Relaxed structures: Cu3SbSe4

In Cu3SbSe4, one Sb atom in 4 was replaced by Zr, Ru or In. All runs used one cell of 32 atoms, in which the atoms and the lattice relaxed.

Cu3SbSe4 (I-42m), relaxed in HSEsol:
{"group": "I-42m", "cell": {"a": 5.616, "c": 11.184}, "sites": [["Cu", "2a", 0, 0, 0], ["Cu", "4d", 0, 0.5, 0.25], ["Sb", "2b", 0, 0, 0.5], ["Se", "8i", 0.2411, 0.2411, 0.1315]]}

Zr substituting for Sb in Cu3SbSe4 (I-42m), 1 in 4, relaxed in r2SCAN:
{"group": "I-4m2", "cell": {"a": 7.994, "c": 22.591}, "sites": [["Cu", "4e", 0, 0, 0.2482], ["Cu", "4f", 0, 0.5, 0.5012], ["Cu", "16j", 0.2484, 0.2501, 0.3754], ["Sb", "2b", 0, 0, 0.5], ["Sb", "2c", 0, 0.5, 0.25], ["Sb", "2d", 0, 0.5, 0.75], ["Se", "8i", 0, 0.2332, 0.3157], ["Se", "8i", 0, 0.2359, 0.8177], ["Se", "8i", 0, 0.2621, 0.0652], ["Se", "8i", 0, 0.2645, 0.5671], ["Zr", "2a", 0, 0, 0]]}

Zr substituting for Sb in Cu3SbSe4 (I-42m), 1 in 4, relaxed in PBEsol:
{"group": "I-4m2", "cell": {"a": 7.937, "c": 22.36}, "sites": [["Cu", "4e", 0, 0, 0.2483], ["Cu", "4f", 0, 0.5, 0.5011], ["Cu", "16j", 0.2483, 0.2503, 0.3754], ["Sb", "2b", 0, 0, 0.5], ["Sb", "2c", 0, 0.5, 0.25], ["Sb", "2d", 0, 0.5, 0.75], ["Se", "8i", 0, 0.2298, 0.3166], ["Se", "8i", 0, 0.2324, 0.8185], ["Se", "8i", 0, 0.2638, 0.0654], ["Se", "8i", 0, 0.2676, 0.5678], ["Zr", "2a", 0, 0, 0]]}

Zr substituting for Sb in Cu3SbSe4 (I-42m), 1 in 4, relaxed in HSE06:
{"group": "I-4m2", "cell": {"a": 8.024, "c": 22.746}, "sites": [["Cu", "4e", 0, 0, 0.2469], ["Cu", "4f", 0, 0.5, 0.5001], ["Cu", "16j", 0.2461, 0.2506, 0.3754], ["Sb", "2b", 0, 0, 0.5], ["Sb", "2c", 0, 0.5, 0.25], ["Sb", "2d", 0, 0.5, 0.75], ["Se", "8i", 0, 0.2388, 0.3135], ["Se", "8i", 0, 0.2447, 0.8169], ["Se", "8i", 0, 0.2575, 0.5656], ["Se", "8i", 0, 0.2582, 0.0651], ["Zr", "2a", 0, 0, 0]]}

Zr substituting for Sb in Cu3SbSe4 (I-42m), 1 in 4, relaxed in HSEsol:
{"group": "I-4m2", "cell": {"a": 7.916, "c": 22.462}, "sites": [["Cu", "4e", 0, 0, 0.2467], ["Cu", "4f", 0, 0.5, 0.5003], ["Cu", "16j", 0.2459, 0.2502, 0.3752], ["Sb", "2b", 0, 0, 0.5], ["Sb", "2c", 0, 0.5, 0.25], ["Sb", "2d", 0, 0.5, 0.75], ["Se", "8i", 0, 0.2365, 0.3138], ["Se", "8i", 0, 0.2427, 0.8174], ["Se", "8i", 0, 0.2596, 0.566], ["Se", "8i", 0, 0.2602, 0.0656], ["Zr", "2a", 0, 0, 0]]}

Ru substituting for Sb in Cu3SbSe4 (I-42m), 1 in 4, relaxed in r2SCAN:
{"group": "I-4m2", "cell": {"a": 7.921, "c": 22.499}, "sites": [["Cu", "4e", 0, 0, 0.2524], ["Cu", "4f", 0, 0.5, 0.0031], ["Cu", "16j", 0.2447, 0.2482, 0.1226], ["Ru", "2a", 0, 0, 0], ["Sb", "2b", 0, 0, 0.5], ["Sb", "2c", 0, 0.5, 0.25], ["Sb", "2d", 0, 0.5, 0.75], ["Se", "8i", 0, 0.2318, 0.8162], ["Se", "8i", 0, 0.238, 0.3195], ["Se", "8i", 0, 0.2438, 0.0605], ["Se", "8i", 0, 0.2676, 0.566]]}

Ru substituting for Sb in Cu3SbSe4 (I-42m), 1 in 4, relaxed in PBEsol:
{"group": "I-4m2", "cell": {"a": 7.869, "c": 22.278}, "sites": [["Cu", "4e", 0, 0, 0.2532], ["Cu", "4f", 0, 0.5, 0.0038], ["Cu", "16j", 0.2457, 0.2474, 0.1227], ["Ru", "2a", 0, 0, 0], ["Sb", "2b", 0, 0, 0.5], ["Sb", "2c", 0, 0.5, 0.25], ["Sb", "2d", 0, 0.5, 0.75], ["Se", "8i", 0, 0.2276, 0.8166], ["Se", "8i", 0, 0.2351, 0.3208], ["Se", "8i", 0, 0.2437, 0.0609], ["Se", "8i", 0, 0.2721, 0.5663]]}

Ru substituting for Sb in Cu3SbSe4 (I-42m), 1 in 4, relaxed in HSE06:
{"group": "I-4m2", "cell": {"a": 7.961, "c": 22.614}, "sites": [["Cu", "4e", 0, 0, 0.2514], ["Cu", "4f", 0, 0.5, 0.0024], ["Cu", "16j", 0.2437, 0.2494, 0.1228], ["Ru", "2a", 0, 0, 0], ["Sb", "2b", 0, 0, 0.5], ["Sb", "2c", 0, 0.5, 0.25], ["Sb", "2d", 0, 0.5, 0.75], ["Se", "8i", 0, 0.2402, 0.8153], ["Se", "8i", 0, 0.241, 0.0594], ["Se", "8i", 0, 0.2443, 0.3173], ["Se", "8i", 0, 0.2595, 0.5651]]}

Ru substituting for Sb in Cu3SbSe4 (I-42m), 1 in 4, relaxed in HSEsol:
{"group": "I-4m2", "cell": {"a": 7.856, "c": 22.323}, "sites": [["Cu", "4e", 0, 0, 0.2516], ["Cu", "4f", 0, 0.5, 0.0027], ["Cu", "16j", 0.2442, 0.2494, 0.1229], ["Ru", "2a", 0, 0, 0], ["Sb", "2b", 0, 0, 0.5], ["Sb", "2c", 0, 0.5, 0.25], ["Sb", "2d", 0, 0.5, 0.75], ["Se", "8i", 0, 0.238, 0.8157], ["Se", "8i", 0, 0.2423, 0.3178], ["Se", "8i", 0, 0.2424, 0.0598], ["Se", "8i", 0, 0.262, 0.5654]]}

In substituting for Sb in Cu3SbSe4 (I-42m), 1 in 4, relaxed in r2SCAN:
{"group": "I-4m2", "cell": {"a": 7.986, "c": 22.586}, "sites": [["Cu", "4e", 0, 0, 0.2475], ["Cu", "4f", 0, 0.5, 0.0005], ["Cu", "16j", 0.2474, 0.2517, 0.3756], ["In", "2a", 0, 0, 0], ["Sb", "2b", 0, 0, 0.5], ["Sb", "2c", 0, 0.5, 0.25], ["Sb", "2d", 0, 0.5, 0.75], ["Se", "8i", 0, 0.2308, 0.3154], ["Se", "8i", 0, 0.2361, 0.8187], ["Se", "8i", 0, 0.265, 0.0664], ["Se", "8i", 0, 0.266, 0.5667]]}

In substituting for Sb in Cu3SbSe4 (I-42m), 1 in 4, relaxed in PBEsol:
{"group": "I-4m2", "cell": {"a": 7.929, "c": 22.384}, "sites": [["Cu", "4e", 0, 0, 0.2474], ["Cu", "4f", 0, 0.5, 0.0005], ["Cu", "16j", 0.2472, 0.251, 0.3754], ["In", "2a", 0, 0, 0], ["Sb", "2b", 0, 0, 0.5], ["Sb", "2c", 0, 0.5, 0.25], ["Sb", "2d", 0, 0.5, 0.75], ["Se", "8i", 0, 0.2272, 0.3162], ["Se", "8i", 0, 0.2328, 0.8194], ["Se", "8i", 0, 0.2669, 0.0669], ["Se", "8i", 0, 0.2694, 0.5674]]}

In substituting for Sb in Cu3SbSe4 (I-42m), 1 in 4, relaxed in HSE06:
{"group": "I-4m2", "cell": {"a": 8.011, "c": 22.718}, "sites": [["Cu", "4e", 0, 0, 0.2463], ["Cu", "4f", 0, 0.5, 0.0017], ["Cu", "16j", 0.2458, 0.2526, 0.3755], ["In", "2a", 0, 0, 0], ["Sb", "2b", 0, 0, 0.5], ["Sb", "2c", 0, 0.5, 0.25], ["Sb", "2d", 0, 0.5, 0.75], ["Se", "8i", 0, 0.237, 0.3132], ["Se", "8i", 0, 0.2445, 0.8178], ["Se", "8i", 0, 0.2589, 0.5653], ["Se", "8i", 0, 0.2618, 0.0664]]}

In substituting for Sb in Cu3SbSe4 (I-42m), 1 in 4, relaxed in HSEsol:
{"group": "I-4m2", "cell": {"a": 7.907, "c": 22.415}, "sites": [["Cu", "4e", 0, 0, 0.2462], ["Cu", "4f", 0, 0.5, 0.0013], ["Cu", "16j", 0.2455, 0.252, 0.3754], ["In", "2a", 0, 0, 0], ["Sb", "2b", 0, 0, 0.5], ["Sb", "2c", 0, 0.5, 0.25], ["Sb", "2d", 0, 0.5, 0.75], ["Se", "8i", 0, 0.2348, 0.3136], ["Se", "8i", 0, 0.2425, 0.8183], ["Se", "8i", 0, 0.261, 0.5657], ["Se", "8i", 0, 0.2632, 0.0666]]}
